Crystal record: CuVPCl (Fmm2)

This crystal was built from CuFePCl (Pmm2; itself made from CuTe by substitution) by replacing Fe by V.

Method
VASP relaxed the cell in PBE+D3(BJ), with PBE PAW potentials (P, Cl, V_sv, Cu), a 500 eV cutoff, Gaussian smearing of 0.1 eV.

Computing times, on virtual CPUs of a shared server
Method | k-points | One run
PBE+D3(BJ) (VASP) | 8×8×8 | 2.7 min on 16 CPUs
One run is the wall time to compute the 8-atom cell from scratch, at fixed geometry with those k-points, plus any analysis of its bands, orbitals and charges, which differs between methods.

The cell's proportions changed by 82% as it relaxed. A machine-learned potential finds that this structure, once disturbed, distorts and gains at least 6 meV per atom. The density of states is a broadened average over interpolated bands, and can be 20% or more from the value at the Fermi level itself. The formation energy's elemental references include orthorhombic P. Bulk CuVPCl was computed with one antiparallel order, which can lower its symmetry. At its relaxed geometry under PBE+D3(BJ), the parallel order ends about 90 meV per magnetic atom lower, so the moment, gap and stability given are not the ground state's.

Properties
Method | Formation energy (eV/atom) | Volume per atom (Å³) | Density of states within 0.4 eV of E_F (states/eV per atom)
PBE+D3(BJ) | −0.190 | 14.92 | 0.72

It has no band gap in PBE+D3(BJ), and the states at the Fermi level are mainly V d.

Structure
The crystal is orthorhombic (Fmm2). Its primitive cell in fractional coordinates:
a, b, c = 5.903, 5.903, 4.991 Å; α, β, γ = 66.34°, 66.34°, 108.75°
P 0.0986 0.0986 0.8037
P 0.5978 0.5978 0.8037
Cl 0.8986 0.3986 0.2029
Cl 0.3986 0.8986 0.2029
V 0.0884 0.0884 0.3233
V 0.5897 0.5897 0.3206
Cu 0.9142 0.4142 0.6716
Cu 0.4142 0.9142 0.6716